Relaxed structures: Ba2Pd6SnP

One point defect at a time was put into Ba2Pd6SnP: Pd vacancy; Sn-on-Pd antisite; Ba vacancy. The perfect cell has 30 atoms. Its lattice was held, and the atoms relaxed.

Ba2Pd6SnP (R-3m), relaxed in r2SCAN:
{"group": "R-3m", "cell": {"a": 6.554, "c": 17.897}, "sites": [["Ba", "6c", 0, 0, 0.2819], ["P", "3b", 0, 0, 0.5], ["Pd", "18h", 0.0473, 0.5237, 0.783], ["Sn", "3a", 0, 0, 0]]}

Ba2Pd6SnP (R-3m), relaxed in PBEsol:
{"group": "R-3m", "cell": {"a": 6.484, "c": 17.79}, "sites": [["Ba", "6c", 0, 0, 0.2819], ["P", "3b", 0, 0, 0.5], ["Pd", "18h", 0.0482, 0.5241, 0.7836], ["Sn", "3a", 0, 0, 0]]}

A neutral Pd vacancy in Ba2Pd6SnP (R-3m), 30-atom cell, relaxed in r2SCAN:
29
Lattice="-3.2769 -5.6757 0 3.2769 -5.6757 0 0 0 17.8971" pbc="T T T"
Sn -3.252 -5.69 0.014
Ba 0.029 -3.801 0.94
Pd 0.017 -9.738 2.091
Pd -1.843 -6.504 2.113
Pd 1.888 -6.497 2.091
P 0.028 -7.584 3.021
Pd 0.044 -5.433 3.941
Pd -1.357 -3 3.855
Pd 1.451 -2.997 3.941
Ba -3.237 -5.699 5.033
Sn -0.012 -3.777 6.007
Ba -0.047 -7.541 6.919
Pd -1.554 -4.544 7.958
Pd -0.118 -2.058 7.958
P 3.248 -5.659 9.056
Pd -1.418 -6.749 9.835
Pd 0.004 -9.178 9.858
Pd 1.396 -6.766 9.858
Ba 0.036 -3.804 10.786
Sn -0.023 -7.554 11.935
Ba 3.272 -5.673 12.851
Pd -1.405 -8.386 14.016
Pd 1.41 -8.382 14.004
Pd 0.007 -5.942 14.016
P 0.003 -3.785 14.906
Pd -1.865 -4.866 15.819
Pd 1.874 -4.866 15.833
Pd 0.005 -1.627 15.819
Ba 0.019 -7.579 16.976

A neutral Pd vacancy in Ba2Pd6SnP (R-3m), 30-atom cell, relaxed in PBEsol:
29
Lattice="-3.2419 -5.6151 0 3.2419 -5.6151 0 0 0 17.7902" pbc="T T T"
Sn -3.212 -5.633 0.016
Ba 0.037 -3.765 0.942
Pd 0.03 -9.646 2.095
Pd -1.812 -6.441 2.112
Pd 1.885 -6.433 2.095
P 0.043 -7.511 3.009
Pd -1.323 -2.979 3.836
Pd 0.058 -5.38 3.916
Pd 1.446 -2.976 3.916
Ba -3.184 -5.648 5.002
Sn 0.015 -3.752 5.986
Ba -0.038 -7.465 6.874
Pd -1.524 -4.495 7.926
Pd -0.111 -2.048 7.926
P 3.186 -5.583 8.971
Pd -0.02 -9.065 9.774
Pd -1.424 -6.665 9.763
Pd 1.357 -6.68 9.774
Ba 0.011 -3.75 10.739
Sn -0.04 -7.464 11.856
Ba 3.223 -5.604 12.774
Pd -1.39 -8.292 13.941
Pd 1.387 -8.288 13.92
Pd 0.002 -5.88 13.941
P -0.002 -3.742 14.818
Pd -1.856 -4.812 15.711
Pd 1.851 -4.812 15.736
Pd -0.002 -1.602 15.711
Ba 0.021 -7.499 16.87

A neutral Sn-on-Pd antisite in Ba2Pd6SnP (R-3m), 30-atom cell, relaxed in r2SCAN:
30
Lattice="-3.2769 -5.6757 0 3.2769 -5.6757 0 0 0 17.8971" pbc="T T T"
Ba -0.031 -3.766 0.865
Pd -0.079 -9.689 2.023
Pd 1.798 -6.439 2.023
Pd -1.934 -6.451 2.066
P -0.069 -7.528 2.929
Pd -1.459 -2.941 3.741
Pd -0.045 -5.372 3.847
Pd 1.353 -2.951 3.847
Ba 3.239 -5.654 4.951
Sn -0.177 -3.682 5.886
Ba -0.027 -7.552 6.68
Pd -1.417 -4.646 8.055
Sn 1.375 -4.577 8.101
Pd 0.038 -2.125 8.055
P -3.045 -5.81 9.303
Pd -0.018 -9.271 9.849
Pd -1.205 -6.872 9.845
Pd 1.467 -6.701 9.849
Ba -0.033 -3.765 11.251
Sn 0.093 -7.621 11.959
Ba -3.247 -5.693 12.908
Pd -1.38 -8.383 14.029
Pd 0.016 -5.965 14.029
Pd 1.426 -8.391 14.072
P 0.026 -3.799 14.925
Pd -1.844 -4.883 15.829
Pd 1.895 -4.878 15.794
Pd 0.03 -1.637 15.829
Ba -0.005 -7.565 16.986
Sn 3.259 -5.666 17.879

A neutral Sn-on-Pd antisite in Ba2Pd6SnP (R-3m), 30-atom cell, relaxed in PBEsol:
30
Lattice="-3.2419 -5.6151 0 3.2419 -5.6151 0 0 0 17.7902" pbc="T T T"
Ba -0.035 -3.723 0.859
Pd -0.087 -9.584 2.017
Pd 1.773 -6.363 2.017
Pd -1.924 -6.376 2.071
P -0.073 -7.445 2.919
Pd -1.441 -2.911 3.703
Pd -0.046 -5.309 3.823
Pd 1.333 -2.921 3.823
Ba 3.2 -5.591 4.92
Sn -0.191 -3.633 5.851
Ba -0.031 -7.469 6.631
Pd -1.404 -4.6 8.002
Pd 0.04 -2.099 8.002
Sn 1.374 -4.536 8.063
P -3.004 -5.752 9.272
Pd -1.169 -6.812 9.75
Pd 0.02 -9.17 9.796
Pd 1.467 -6.662 9.796
Ba -0.029 -3.726 11.182
Sn 0.081 -7.534 11.889
Ba -3.216 -5.63 12.832
Pd -1.367 -8.29 13.952
Pd 1.403 -8.297 13.994
Pd 0.012 -5.902 13.952
P 0.023 -3.756 14.832
Pd -1.829 -4.831 15.727
Pd 1.877 -4.827 15.69
Pd 0.028 -1.616 15.727
Ba -0.006 -7.483 16.884
Sn 3.222 -5.604 17.772

A neutral Ba vacancy in Ba2Pd6SnP (R-3m), 30-atom cell, relaxed in r2SCAN:
29
Lattice="-3.2769 -5.6757 0 3.2769 -5.6757 0 0 0 17.8971" pbc="T T T"
Sn 0 0 0.044
Ba 0 -3.784 0.997
Pd 0 -9.763 2.149
Pd -1.902 -6.47 2.149
Pd 1.902 -6.47 2.149
P 0 -7.568 2.945
Pd 0 -5.394 3.864
Pd -1.394 -2.979 3.864
Pd 1.394 -2.979 3.864
Sn 0 -3.784 5.943
Ba 0 -7.568 6.634
Pd -1.391 -4.587 8.05
Pd 1.391 -4.587 8.05
Pd 0 -2.177 8.05
P 0 0 8.963
Pd 0 -9.178 9.82
Pd -1.395 -6.762 9.82
Pd 1.395 -6.762 9.82
Ba 0 -3.784 10.954
Sn 0 -7.568 11.921
Ba 0 0 12.848
Pd -1.401 -8.376 14.026
Pd 1.401 -8.376 14.026
Pd 0 -5.95 14.026
P 0 -3.784 14.928
Pd -1.876 -4.867 15.835
Pd 1.876 -4.867 15.835
Pd 0 -1.617 15.835
Ba 0 -7.568 17.057

A neutral Ba vacancy in Ba2Pd6SnP (R-3m), 30-atom cell, relaxed in PBEsol:
29
Lattice="-3.2419 -5.6151 0 3.2419 -5.6151 0 0 0 17.7902" pbc="T T T"
Sn 0 0 0.037
Ba 0 -3.743 0.995
Pd 0 -9.659 2.136
Pd -1.881 -6.401 2.136
Pd 1.881 -6.401 2.136
P 0 -7.487 2.935
Pd 0 -5.335 3.831
Pd -1.378 -2.948 3.831
Pd 1.378 -2.948 3.831
Sn 0 -3.743 5.908
Ba 0 -7.487 6.619
Pd -1.373 -4.536 8.014
Pd 1.373 -4.536 8.014
Pd 0 -2.158 8.014
P 0 0 8.897
Pd 0 -9.08 9.756
Pd -1.38 -6.69 9.756
Pd 1.38 -6.69 9.756
Ba 0 -3.743 10.89
Sn 0 -7.487 11.85
Ba 0 0 12.776
Pd -1.384 -8.286 13.949
Pd 1.384 -8.286 13.949
Pd 0 -5.889 13.949
P 0 -3.743 14.838
Pd -1.858 -4.816 15.729
Pd 1.858 -4.816 15.729
Pd 0 -1.598 15.729
Ba 0 -7.487 16.948
